Trigonal RbLaO2 from first principles

RbLaO2 was derived from CsLaO2 (R3m) by replacing Cs by Rb.

Method
The geometry is from r2SCAN (VASP, 520 eV cutoff) under symmetry constraints. Single-point runs followed with the hybrid HSE06 (VASP).

Computing times, on virtual CPUs of a shared Intel Xeon server
Method | k-points | One run
r2SCAN (VASP) | 9×9×9 | 2.8 min on 1 CPU
revTPSS (VASP) | 9×9×9 | 2.3 min on 2 CPUs
HSE06 (VASP) | 5×5×5 | 2.9 min on 8 CPUs
DSH (VASP) | 5×5×5 | 4 min on 8 CPUs
HSE06+BSE (VASP) | 7×7×7 | 9.7 min on 16 CPUs
One run is the wall time to compute the 4-atom cell from scratch, at fixed geometry with those k-points, plus any analysis of its bands, orbitals and charges, which differs between methods. One run of DSH (VASP) leaves out the run for its permittivity. The time of a method with +BSE in its name includes its semilocal bands and screening, but not the run whose gap it borrows.

For the thermal conductivity, force constants were fitted to randomly displaced supercells, with k-meshes of their own, for the phonons' Boltzmann equation with three-phonon, four-phonon and isotope scattering. The crystal is perfect, ordered and at its 0 K volume, and conduction and scattering by electrons are left out. With r2SCAN or PBEsol, half of about 90 measured crystals came within a fifth and nine in ten within a factor of 2, not counting the softest and most anharmonic, for which no value is given. Heat that tunnels between modes is added, by Wigner's formula. Where no program gave Born charges under r2SCAN, PBEsol's were used, which in eleven tests changed a value by up to 4%.

Properties
Property | r2SCAN | HSE06
Band gap (eV) | 4.11 | 4.98
Formation energy (eV/atom) | −2.854 | n/a
Volume per atom (Å³) | 19.87 | n/a
Mean lattice thermal conductivity at 300 K (W/(m K)) | 4.58 | n/a

In r2SCAN the gap is indirect; the valence edge is mainly O p. The hybrid DSH in the program VASP disagrees on the band gap, giving 6.33 eV.

Stability
At 0 K, r2SCAN finds no imaginary vibration at the zone centre, though the machine-learned potential PET-MAD-S 1.6 finds it unstable against strain.

Structure
data_RbLaO2
_symmetry_space_group_name_H-M 'R3m'
_symmetry_Int_Tables_number 160
_cell_length_a 3.712
_cell_length_b 3.712
_cell_length_c 19.977
_cell_angle_alpha 90
_cell_angle_beta 90
_cell_angle_gamma 120
loop_
_atom_site_label
_atom_site_fract_x
_atom_site_fract_y
_atom_site_fract_z
O1 0 0 0.4346
O2 0 0 0.2221
Rb1 0 0 0.9997
La1 0 0 0.8297